Magnetic moments of CrAsO4F (Pnma)

The starting structure is that of SnPO4F (Pnma), with Sn replaced by Cr, and P replaced by As.

Method
VASP relaxed the atoms and the lattice in PBE+U, with PBE PAW potentials (O, F, Cr_pv, As), a 520 eV cutoff, Gaussian smearing of 0.05 eV, U = 3.7 eV on Cr d and 3×4×3 k-points along the computed cell's own vectors. r2SCAN was run once at that geometry, with no U, from the same starting spins. Its potential for Cr has the 3p shell in the core. The spins are collinear and spin–orbit coupling is left out, so no moment has an orbital part. An atom's moment is the part within a sphere round it, so the atoms' moments needn't add up to the cell's. In a test, such moments on V to Ni lay typically 0.2 to 0.4 μB from measured ordered moments. In a test, a search of spin orders like the one below ended with antiparallel spins for three in four known antiferromagnets, and with parallel ones for seven in eight ferromagnets.

Computing times, on virtual CPUs of a shared Intel Xeon server
Method | k-points | Work | Runs | Total CPU time
PBE+U (VASP) | 3×4×3 | 1 cell of 28 atoms, relaxed | 5 | 5.8 h
r2SCAN (VASP) | 3×4×3 | 1 cell of 28 atoms, fixed geometry | 1 | 92 min
A total includes any relaxation, mostly from another method's geometry, and further runs for band edges, spin states, other properties or references, whose cells and meshes can differ.

The PBE+U formation energy is against the pure elements, each relaxed by the same method but with no U on Cr. It includes the fitted corrections of Wang et al. (2021) that the Materials Project uses: −0.687 eV for each O, −0.462 eV for each F and −1.999 eV for each Cr. In a test on known compounds, such values lay typically 0.05 eV per atom from measured enthalpies, and over 0.18 in one case of ten. It doesn't show whether the crystal is stable against other compounds.

Results
Net spin moment of the 28-atom cell: PBE+U gives 8.00 μB, r2SCAN gives 8.00 μB
Formation energy: PBE+U gives −1.902 eV/atom
Volume: PBE+U gives 13.31 Å³ per atom

In PBE+U the state given has parallel spins, and a gap at the computed k-points. Its spins started with sizes of 4 μB on Cr. The crystal was first relaxed from a start with parallel spins, and two other patterns of signs were then tried at that geometry. The first state is the one given. The nearest other had antiparallel spins that cancel, and lay 6 meV per atom of Cr above it. So small a difference leaves the true order open. The relaxation kept the symmetry of the atoms and their starting spins. Any distortions of under 0.02 Å were then averaged out.

Structure
The crystal is orthorhombic (Pnma). Its 28-atom cell in extended XYZ format, in Å:
28
Lattice="7.5404 0 0 0 6.416 0 0 0 7.7042" pbc="T T T"
O 7 4.812 0.045
O 3.23 4.812 3.807
O 0.54 1.604 7.659
O 4.311 1.604 3.897
O 0.886 6.13 5.766
O 4.656 3.494 5.791
O 6.654 2.922 1.938
O 2.884 0.286 1.914
O 6.654 0.286 1.938
O 2.884 2.922 1.914
O 0.886 3.494 5.766
O 4.656 6.13 5.791
O 2.376 4.812 0.099
O 6.146 4.812 3.753
O 5.165 1.604 7.605
O 1.395 1.604 3.951
F 0.93 4.812 2.458
F 4.7 4.812 1.394
F 6.611 1.604 5.246
F 2.841 1.604 6.31
Cr 6.564 4.812 1.913
Cr 2.794 4.812 1.939
Cr 0.976 1.604 5.791
Cr 4.746 1.604 5.765
As 0.935 4.812 6.856
As 4.705 4.812 4.7
As 6.605 1.604 0.848
As 2.835 1.604 3.004

Spin moments in μB, in the same order of atoms:
PBE+U: −0.04 −0.04 −0.04 −0.04 −0.06 −0.06 −0.06 −0.06 −0.06 −0.06 −0.06 −0.06 −0.05 −0.05 −0.05 −0.05 0.01 0.01 0.01 0.01 2.18 2.18 2.18 2.18 0.02 0.02 0.02 0.02
r2SCAN: −0.04 −0.04 −0.04 −0.04 −0.05 −0.05 −0.05 −0.05 −0.05 −0.05 −0.05 −0.05 −0.05 −0.05 −0.05 −0.05 0.03 0.03 0.03 0.03 2.10 2.10 2.10 2.10 0.03 0.03 0.03 0.03